Relaxed structures: SrAg2GeSi

In SrAg2GeSi, every Sr atom was replaced by Na, Ba or Eu. Each began in the structure of SrAg2GeSi, and the atoms and the lattice relaxed within its symmetry.

SrAg2GeSi (I4mm), relaxed in PBEsol (VASP):
{"group": "I4mm", "cell": {"a": 4.379, "c": 10.523}, "sites": [["Ag", "4b", 0, 0.5, 0.2537], ["Ge", "2a", 0, 0, 0.61], ["Si", "2a", 0, 0, 0.3821], ["Sr", "2a", 0, 0, 0.0004]]}

SrAg2GeSi (I4mm), relaxed in MS-PBEl (VASP):
{"group": "I4mm", "cell": {"a": 4.441, "c": 10.55}, "sites": [["Ag", "4b", 0, 0.5, 0.2536], ["Ge", "2a", 0, 0, 0.611], ["Si", "2a", 0, 0, 0.3814], ["Sr", "2a", 0, 0, 0.0004]]}

SrAg2GeSi (I4mm), relaxed in vdW-DF2 (SIESTA):
{"group": "I4mm", "cell": {"a": 4.634, "c": 11.102}, "sites": [["Ag", "4b", 0, 0.5, 0.2559], ["Ge", "2a", 0, 0, 0.6042], ["Si", "2a", 0, 0, 0.3834], ["Sr", "2a", 0, 0, 0.0007]]}

NaAg2GeSi (I4mm), relaxed in r2SCAN (VASP):
{"group": "I4mm", "cell": {"a": 4.383, "c": 10.285}, "sites": [["Ag", "4b", 0, 0.5, 0.2545], ["Ge", "2a", 0, 0, 0.6087], ["Na", "2a", 0, 0, 0.9999], ["Si", "2a", 0, 0, 0.3824]]}

BaAg2GeSi (I4mm), relaxed in vdW-DF2 (SIESTA):
{"group": "I4mm", "cell": {"a": 4.829, "c": 11.037}, "sites": [["Ag", "4b", 0, 0.5, 0.2559], ["Ba", "2a", 0, 0, 0.0015], ["Ge", "2a", 0, 0, 0.6065], ["Si", "2a", 0, 0, 0.3802]]}

EuAg2GeSi (I4mm), spin-polarized, relaxed in r2SCAN (VASP):
{"group": "I4mm", "cell": {"a": 4.317, "c": 10.731}, "sites": [["Ag", "4b", 0, 0.5, 0.2539], ["Eu", "2a", 0, 0, 0.9999], ["Ge", "2a", 0, 0, 0.6063], ["Si", "2a", 0, 0, 0.3861]]}

EuAg2GeSi (I4mm), spin-polarized, relaxed in MS-PBEl (VASP):
{"group": "I4mm", "cell": {"a": 4.314, "c": 10.607}, "sites": [["Ag", "4b", 0, 0.5, 0.2531], ["Eu", "2a", 0, 0, 0.9988], ["Ge", "2a", 0, 0, 0.6099], ["Si", "2a", 0, 0, 0.385]]}

NaAg2GeSi (I4mm), held on the lattice of SrAg2GeSi, relaxed in PBEsol (VASP):
{"group": "I4mm", "cell": {"a": 4.379, "c": 10.523}, "sites": [["Ag", "4b", 0, 0.5, 0.2548], ["Ge", "2a", 0, 0, 0.6095], ["Na", "2a", 0, 0, 0.9993], ["Si", "2a", 0, 0, 0.3816]]}

NaAg2GeSi (I4mm), held on the lattice of SrAg2GeSi, relaxed in r2SCAN (VASP):
{"group": "I4mm", "cell": {"a": 4.423, "c": 10.642}, "sites": [["Ag", "4b", 0, 0.5, 0.255], ["Ge", "2a", 0, 0, 0.6073], ["Na", "2a", 0, 0, 0.9987], ["Si", "2a", 0, 0, 0.3839]]}
